Triclinic K4Pd3CoF12 from first principles

The starting structure is that of K4MgCu3F12 (Im-3m), with Mg replaced by Co, and Cu replaced by Pd.

VASP relaxed the atoms and the lattice in PBE+U, with PBE PAW potentials (F, K_sv, Co, Pd), a 520 eV cutoff, Gaussian smearing of 0.05 eV, U = 3.32 eV on Co d and 4×4×4 k-points along the computed cell's own vectors. r2SCAN was run once at that geometry, with no U, from the same starting spins. The spins are collinear and spin–orbit coupling is left out, so no moment has an orbital part. An atom's moment is the part within a sphere round it, so the atoms' moments needn't add up to the cell's. In a test, such moments on V to Ni lay typically 0.2 to 0.4 μB from measured ordered moments.

Computing times, on virtual CPUs of a shared Intel Xeon server
Method | k-points | Work | Runs | Total CPU time
PBE+U (VASP) | 4×4×4 | 1 cell of 20 atoms, relaxed | 17 | 21 h
r2SCAN (VASP) | 4×4×4 | 1 cell of 20 atoms, fixed geometry | 1 | 8 h
A total includes any relaxation, mostly from another method's geometry, and further runs for band edges, spin states, other properties or references, whose cells and meshes can differ.

The relaxed crystal lies within 0.1 Å of the higher symmetry C2/m. In a test of crystals so near a higher symmetry, about one in twenty had stopped over 1 meV per atom short of its minimum. In a metal, r2SCAN tends to overstate moments. The PBE+U formation energy is against the pure elements, each relaxed by the same method but with no U on Co. It includes the fitted corrections of Wang et al. (2021) that the Materials Project uses: −0.462 eV for each F and −1.638 eV for each Co. In a test on known compounds, such values lay typically 0.05 eV per atom from measured enthalpies, and over 0.18 in one case of ten. It doesn't show whether the crystal is stable against other compounds.

Net spin moment of the 20-atom cell: PBE+U gives 1.13 μB, r2SCAN gives 0.90 μB
Formation energy: PBE+U gives −2.251 eV/atom
Volume: PBE+U gives 15.43 Å³ per atom

In PBE+U the state given has antiparallel spins that don't cancel, and no gap or one of under 0.1 eV. Its spins started with sizes of 4 μB on Co. The crystal was relaxed from a start with parallel spins. No other order was tried, so the true one is left open. While the symmetry was kept, the lowest of these states had partly filled d levels and no gap. So it was relaxed again with no symmetry, which lets the d orbitals fill otherwise. That lowered it by 57 meV per atom, and gave the structure and values here. The orders weren't compared again. Any distortions of under 0.02 Å were then averaged out. The crystal started in the space group Im-3m and ended in P-1. That change may belong to this one state at 0 K, and need not be seen in a sample. r2SCAN reached another spin state than PBE+U did.

The crystal is triclinic, P-1 (No. 2), with a = 7.368 Å, b = 7.371 Å, c = 7.374 Å, α = 109.3°, β = 109.2°, γ = 109.7°. These and the sites are of the conventional cell, and the computed one has 20 atoms.

Element | Site | Position | Spin moment in PBE+U (μB) | Spin moment in r2SCAN (μB)
F | 2i | 0.4817, 0.2311, 0.7471 | −0.02 | 0.06
F | 2i | 0.2590, 0.2618, 0.0384 | −0.02 | 0.03
F | 2i | 0.2182, 0.9771, 0.2346 | −0.03 | 0.03
F | 2i | 0.9820, 0.2184, 0.2412 | −0.02 | 0.03
F | 2i | 0.2343, 0.4888, 0.7514 | −0.01 | 0.06
F | 2i | 0.2659, 0.7339, 0.4989 | −0.02 | 0.03
K | 1h | 1/2, 1/2, 1/2 | 0.00 | 0.00
K | 1d | 1/2, 0, 0 | 0.00 | 0.00
K | 1c | 0, 1/2, 0 | 0.00 | 0.00
K | 1b | 0, 0, 1/2 | 0.00 | 0.00
Co | 1a | 0, 0, 0 | 2.69 | −2.66
Pd | 1e | 1/2, 1/2, 0 | −0.53 | 1.24
Pd | 1f | 1/2, 0, 1/2 | −0.40 | 0.94
Pd | 1g | 0, 1/2, 1/2 | −0.39 | 0.93